Crystal record: Fe4Co5Ni (Cmmm)

Fe4Co5Ni was built from Fe4Co5Pt (Cmmm; itself made from CoFe by substitution) by replacing Pt by Ni.

How was it computed?
We optimised the atoms and lattice with plane-wave PBEsol in GPAW, keeping the symmetry. For comparison we relaxed it with the machine-learned potential SevenNet-0.

Computing times, on virtual CPUs of a shared server
Method | k-points | One run
PBEsol (GPAW) | 13×13×2 | 8.8 min on 8 CPUs
SevenNet-0 | n/a | under 1 s on 1 CPU
One run is the wall time to compute the 10-atom cell from scratch, at fixed geometry with those k-points, plus any analysis of its bands, orbitals and charges, which differs between methods.

A machine-learned potential finds that this structure, once disturbed, distorts and gains at least 7 meV per atom. The density of states is a broadened average over interpolated bands, and can be 20% or more from the value at the Fermi level itself. The spins were started parallel, and another order may lie lower.

Where are the atoms?
The crystal is orthorhombic, Cmmm (No. 65), with a = 2.806 Å, b = 3.960 Å, c = 19.697 Å. Its sites are Fe 4l (0, 1/2, 0.3015), 4l (0, 1/2, 0.1005); Co 4k (0, 0, 0.4011), 4k (0, 0, 0.2010), 2a (0, 0, 0); Ni 2c (0, 1/2, 1/2).

What does the calculation predict?
Method | Formation energy (eV/atom) | Spin moment per atom (μB) | Volume per atom (Å³) | Density of states at E_F (states/eV per atom)
PBEsol | 0.030 | 1.96 | 10.94 | 0.98
SevenNet-0 | −0.002 | n/a | 11.11 | n/a

It has no band gap in PBEsol, and the states at the Fermi level are mainly Co d and Fe d.

What is known of its stability?
At 0 K, SevenNet-0 finds it unstable, with imaginary vibration at the zone centre (down to 111i cm⁻¹). In PBEsol it is unstable against its elements.